Relaxed structures: Ag3Cu

In Ag3Cu, one Ag atom in 24 (site 3 of 3) was replaced by Zn, Cd or Au. All runs used one cell of 32 atoms, in which the atoms and the lattice relaxed.

Ag3Cu (P4/nmm), relaxed in PBEsol:
{"group": "P4/nmm", "origin": 2, "cell": {"a": 2.863, "c": 14.981}, "sites": [["Ag", "2c", 0.25, 0.25, 0.2971], ["Ag", "2c", 0.25, 0.25, 0.5677], ["Ag", "2c", 0.25, 0.25, 0.8384], ["Cu", "2c", 0.25, 0.25, 0.0461]]}

Ag3Cu (P4/nmm), relaxed in HSE06:
{"group": "P4/nmm", "origin": 2, "cell": {"a": 2.903, "c": 15.495}, "sites": [["Ag", "2c", 0.25, 0.25, 0.2974], ["Ag", "2c", 0.25, 0.25, 0.5676], ["Ag", "2c", 0.25, 0.25, 0.8379], ["Cu", "2c", 0.25, 0.25, 0.0467]]}

Zn substituting for Ag (site 3 of 3) in Ag3Cu (P4/nmm), 1 in 24, relaxed in r2SCAN:
{"group": "I4mm", "cell": {"a": 5.76, "c": 30.354}, "sites": [["Ag", "2a", 0, 0, 0.1485], ["Ag", "2a", 0, 0, 0.284], ["Ag", "2a", 0, 0, 0.6476], ["Ag", "2a", 0, 0, 0.785], ["Ag", "2a", 0, 0, 0.9217], ["Ag", "4b", 0, 0.5, 0.148], ["Ag", "4b", 0, 0.5, 0.2848], ["Ag", "4b", 0, 0.5, 0.4198], ["Ag", "8c", 0.2475, 0.2475, 0.0796], ["Ag", "8c", 0.2482, 0.2482, 0.3531], ["Ag", "8c", 0.2494, 0.2494, 0.7163], ["Cu", "2a", 0, 0, 0.0193], ["Cu", "2a", 0, 0, 0.5245], ["Cu", "4b", 0, 0.5, 0.0218], ["Cu", "8c", 0.2397, 0.2397, 0.4762], ["Zn", "2a", 0, 0, 0.4195]]}

Zn substituting for Ag (site 3 of 3) in Ag3Cu (P4/nmm), 1 in 24, relaxed in PBEsol:
{"group": "I4mm", "cell": {"a": 5.71, "c": 29.936}, "sites": [["Ag", "2a", 0, 0, 0.1491], ["Ag", "2a", 0, 0, 0.2839], ["Ag", "2a", 0, 0, 0.648], ["Ag", "2a", 0, 0, 0.7846], ["Ag", "2a", 0, 0, 0.9211], ["Ag", "4b", 0, 0.5, 0.1485], ["Ag", "4b", 0, 0.5, 0.2845], ["Ag", "4b", 0, 0.5, 0.4192], ["Ag", "8c", 0.2474, 0.2474, 0.0805], ["Ag", "8c", 0.2486, 0.2486, 0.3525], ["Ag", "8c", 0.2494, 0.2494, 0.7165], ["Cu", "2a", 0, 0, 0.0199], ["Cu", "2a", 0, 0, 0.5251], ["Cu", "4b", 0, 0.5, 0.0224], ["Cu", "8c", 0.2397, 0.2397, 0.4758], ["Zn", "2a", 0, 0, 0.418]]}

Zn substituting for Ag (site 3 of 3) in Ag3Cu (P4/nmm), 1 in 24, relaxed in HSE06:
{"group": "I4mm", "cell": {"a": 5.816, "c": 30.69}, "sites": [["Ag", "2a", 0, 0, 0.1489], ["Ag", "2a", 0, 0, 0.2839], ["Ag", "2a", 0, 0, 0.648], ["Ag", "2a", 0, 0, 0.7847], ["Ag", "2a", 0, 0, 0.9209], ["Ag", "4b", 0, 0.5, 0.1484], ["Ag", "4b", 0, 0.5, 0.2846], ["Ag", "4b", 0, 0.5, 0.4192], ["Ag", "8c", 0.2476, 0.2476, 0.0804], ["Ag", "8c", 0.2484, 0.2484, 0.3526], ["Ag", "8c", 0.2496, 0.2496, 0.7164], ["Cu", "2a", 0, 0, 0.0202], ["Cu", "2a", 0, 0, 0.5249], ["Cu", "4b", 0, 0.5, 0.0225], ["Cu", "8c", 0.2403, 0.2403, 0.4758], ["Zn", "2a", 0, 0, 0.4183]]}

Cd substituting for Ag (site 3 of 3) in Ag3Cu (P4/nmm), 1 in 24, relaxed in r2SCAN:
{"group": "I4mm", "cell": {"a": 5.786, "c": 30.419}, "sites": [["Ag", "2a", 0, 0, 0.1479], ["Ag", "2a", 0, 0, 0.2834], ["Ag", "2a", 0, 0, 0.6482], ["Ag", "2a", 0, 0, 0.7833], ["Ag", "2a", 0, 0, 0.9197], ["Ag", "4b", 0, 0.5, 0.148], ["Ag", "4b", 0, 0.5, 0.2835], ["Ag", "4b", 0, 0.5, 0.4202], ["Ag", "8c", 0.2492, 0.2492, 0.8513], ["Ag", "8c", 0.2495, 0.2495, 0.5802], ["Ag", "8c", 0.2498, 0.2498, 0.2157], ["Cd", "2a", 0, 0, 0.4198], ["Cu", "2a", 0, 0, 0.0238], ["Cu", "2a", 0, 0, 0.5225], ["Cu", "4b", 0, 0.5, 0.0231], ["Cu", "8c", 0.2468, 0.2468, 0.9783]]}

Cd substituting for Ag (site 3 of 3) in Ag3Cu (P4/nmm), 1 in 24, relaxed in PBEsol:
{"group": "I4mm", "cell": {"a": 5.736, "c": 29.987}, "sites": [["Ag", "2a", 0, 0, 0.1484], ["Ag", "2a", 0, 0, 0.2832], ["Ag", "2a", 0, 0, 0.6487], ["Ag", "2a", 0, 0, 0.783], ["Ag", "2a", 0, 0, 0.9188], ["Ag", "4b", 0, 0.5, 0.1485], ["Ag", "4b", 0, 0.5, 0.2833], ["Ag", "4b", 0, 0.5, 0.4194], ["Ag", "8c", 0.2492, 0.2492, 0.8507], ["Ag", "8c", 0.2495, 0.2495, 0.581], ["Ag", "8c", 0.2498, 0.2498, 0.2159], ["Cd", "2a", 0, 0, 0.419], ["Cu", "2a", 0, 0, 0.0245], ["Cu", "2a", 0, 0, 0.523], ["Cu", "4b", 0, 0.5, 0.0236], ["Cu", "8c", 0.2465, 0.2465, 0.9778]]}

Cd substituting for Ag (site 3 of 3) in Ag3Cu (P4/nmm), 1 in 24, relaxed in HSE06:
{"group": "I4mm", "cell": {"a": 5.851, "c": 30.666}, "sites": [["Ag", "2a", 0, 0, 0.1483], ["Ag", "2a", 0, 0, 0.2833], ["Ag", "2a", 0, 0, 0.6485], ["Ag", "2a", 0, 0, 0.7832], ["Ag", "2a", 0, 0, 0.9189], ["Ag", "4b", 0, 0.5, 0.1484], ["Ag", "4b", 0, 0.5, 0.2834], ["Ag", "4b", 0, 0.5, 0.4195], ["Ag", "8c", 0.2494, 0.2494, 0.8509], ["Ag", "8c", 0.2496, 0.2496, 0.5809], ["Ag", "8c", 0.2498, 0.2498, 0.2158], ["Cd", "2a", 0, 0, 0.4192], ["Cu", "2a", 0, 0, 0.0244], ["Cu", "2a", 0, 0, 0.5231], ["Cu", "4b", 0, 0.5, 0.0237], ["Cu", "8c", 0.2468, 0.2468, 0.9777]]}

Au substituting for Ag (site 3 of 3) in Ag3Cu (P4/nmm), 1 in 24, relaxed in r2SCAN:
{"group": "I4mm", "cell": {"a": 5.794, "c": 30.217}, "sites": [["Ag", "2a", 0, 0, 0.1481], ["Ag", "2a", 0, 0, 0.2837], ["Ag", "2a", 0, 0, 0.6478], ["Ag", "2a", 0, 0, 0.7843], ["Ag", "2a", 0, 0, 0.9203], ["Ag", "4b", 0, 0.5, 0.1479], ["Ag", "4b", 0, 0.5, 0.284], ["Ag", "4b", 0, 0.5, 0.4199], ["Ag", "8c", 0.2495, 0.2495, 0.0799], ["Ag", "8c", 0.2497, 0.2497, 0.716], ["Ag", "8c", 0.2498, 0.2498, 0.352], ["Au", "2a", 0, 0, 0.421], ["Cu", "2a", 0, 0, 0.0218], ["Cu", "2a", 0, 0, 0.523], ["Cu", "4b", 0, 0.5, 0.0226], ["Cu", "8c", 0.2491, 0.2491, 0.4774]]}

Au substituting for Ag (site 3 of 3) in Ag3Cu (P4/nmm), 1 in 24, relaxed in PBEsol:
{"group": "I4mm", "cell": {"a": 5.736, "c": 29.876}, "sites": [["Ag", "2a", 0, 0, 0.1486], ["Ag", "2a", 0, 0, 0.2836], ["Ag", "2a", 0, 0, 0.6484], ["Ag", "2a", 0, 0, 0.7841], ["Ag", "2a", 0, 0, 0.9193], ["Ag", "4b", 0, 0.5, 0.1485], ["Ag", "4b", 0, 0.5, 0.2838], ["Ag", "4b", 0, 0.5, 0.4191], ["Ag", "8c", 0.2496, 0.2496, 0.0807], ["Ag", "8c", 0.2497, 0.2497, 0.7161], ["Ag", "8c", 0.2498, 0.2498, 0.3514], ["Au", "2a", 0, 0, 0.4201], ["Cu", "2a", 0, 0, 0.0226], ["Cu", "2a", 0, 0, 0.5234], ["Cu", "4b", 0, 0.5, 0.0231], ["Cu", "8c", 0.2495, 0.2495, 0.4769]]}

Au substituting for Ag (site 3 of 3) in Ag3Cu (P4/nmm), 1 in 24, relaxed in HSE06:
{"group": "I4mm", "cell": {"a": 5.813, "c": 30.891}, "sites": [["Ag", "2a", 0, 0, 0.1488], ["Ag", "2a", 0, 0, 0.2835], ["Ag", "2a", 0, 0, 0.6485], ["Ag", "2a", 0, 0, 0.7842], ["Ag", "2a", 0, 0, 0.9193], ["Ag", "4b", 0, 0.5, 0.1486], ["Ag", "4b", 0, 0.5, 0.2839], ["Ag", "4b", 0, 0.5, 0.4188], ["Ag", "8c", 0.2494, 0.2494, 0.0809], ["Ag", "8c", 0.2497, 0.2497, 0.3515], ["Ag", "8c", 0.2497, 0.2497, 0.7163], ["Au", "2a", 0, 0, 0.4197], ["Cu", "2a", 0, 0, 0.0223], ["Cu", "2a", 0, 0, 0.5239], ["Cu", "4b", 0, 0.5, 0.0233], ["Cu", "8c", 0.2481, 0.2481, 0.4764]]}
